Magnetic moments of MgFeCo4O8 (I-4m2)

The starting structure is that of MgFeCr4O8 (F-43m), with Cr replaced by Co.

Method
VASP relaxed the atoms and the lattice in PBE+U, with PBE PAW potentials (O, Mg, Fe_pv, Co), a 520 eV cutoff, Gaussian smearing of 0.05 eV, U = 5.3 eV on Fe d, U = 3.32 eV on Co d and 5×5×5 k-points along the computed cell's own vectors. r2SCAN was run once at that geometry, with no U, from the same starting spins. The spins are collinear and spin–orbit coupling is left out, so no moment has an orbital part. An atom's moment is the part within a sphere round it, so the atoms' moments needn't add up to the cell's. In a test, such moments on V to Ni lay typically 0.2 to 0.4 μB from measured ordered moments. In a test, a search of spin orders like the one below ended with antiparallel spins for three in four known antiferromagnets, and with parallel ones for seven in eight ferromagnets.

Computing times, on virtual CPUs of a shared Intel Xeon server
Method | k-points | Work | Runs | Total CPU time
PBE+U (VASP) | 5×5×5 | 1 cell of 14 atoms, relaxed | 28 | 9 h
r2SCAN (VASP) | 5×5×5 | 1 cell of 14 atoms, fixed geometry | 1 | 51 min
A total includes any relaxation, mostly from another method's geometry, and further runs for band edges, spin states, other properties or references, whose cells and meshes can differ.

The relaxed crystal lies within 0.1 Å of the higher symmetry F-43m. In a test of crystals so near a higher symmetry, about one in twenty had stopped over 1 meV per atom short of its minimum. The PBE+U formation energy is against the pure elements, each relaxed by the same method but with no U on Fe or Co. It includes the fitted corrections of Wang et al. (2021) that the Materials Project uses: −0.687 eV for each O, −2.256 eV for each Fe and −1.638 eV for each Co. In a test on known compounds, such values lay typically 0.05 eV per atom from measured enthalpies, and over 0.18 in one case of ten. It doesn't show whether the crystal is stable against other compounds.

Structure
The crystal is tetragonal (I-4m2). Its 14-atom cell in POSCAR format:
MgFeCo4O8
1.0
0 4.0793 4.0793
4.1191 0 4.0793
4.1191 4.0793 0
O Mg Fe Co
8 1 1 4
Direct
0.1375 0.5824 0.1378
0.1341 0.14 0.1412
0.58 0.14 0.1412
0.1375 0.1365 0.5836
0.6056 0.1706 0.6135
0.6098 0.608 0.6092
0.1682 0.608 0.6092
0.6056 0.6122 0.1719
0.9973 0.9997 0.0009
0.7473 0.7497 0.7509
0.372 0.8753 0.3759
0.3722 0.3745 0.3757
0.8728 0.3745 0.3757
0.372 0.3747 0.8765

Spin moments in μB, in the same order of atoms:
PBE+U: 0.00 0.00 0.00 0.00 0.01 0.01 0.01 0.01 0.00 3.69 0.04 0.04 0.04 0.04
r2SCAN: 0.01 0.01 0.01 0.01 0.07 0.07 0.07 0.07 0.00 3.63 −0.02 −0.02 −0.02 −0.02

Results
Property | Method and value
Net spin moment of the 14-atom cell | PBE+U gives 4.00 μB, r2SCAN gives 4.00 μB
Formation energy | PBE+U gives −1.645 eV/atom
Volume | PBE+U gives 9.79 Å³ per atom

In PBE+U the state given has parallel spins, and a gap at the computed k-points. Its spins started with sizes of 5 μB on Fe and 0.6 μB on Co. The crystal was first relaxed from a start with parallel spins, and two other patterns of signs were then tried at that geometry. The first state was taken further. The nearest other had antiparallel spins that cancel, and lay within 1 meV per atom of Fe of it, above or below. So small a difference leaves the true order open. The same was done from high starting moments on Co, which ended 82 meV per atom higher, with up to 3.0 μB on Co. While the symmetry was kept, the lowest of these states had partly filled d levels and no gap. So it was relaxed again with no symmetry, which lets the d orbitals fill otherwise. That lowered it by 61 meV per atom, and gave the structure and values here. The orders weren't compared again. Any distortions of under 0.02 Å were then averaged out. The crystal started in the space group F-43m and ended in I-4m2. That change may belong to this one state at 0 K, and need not be seen in a sample.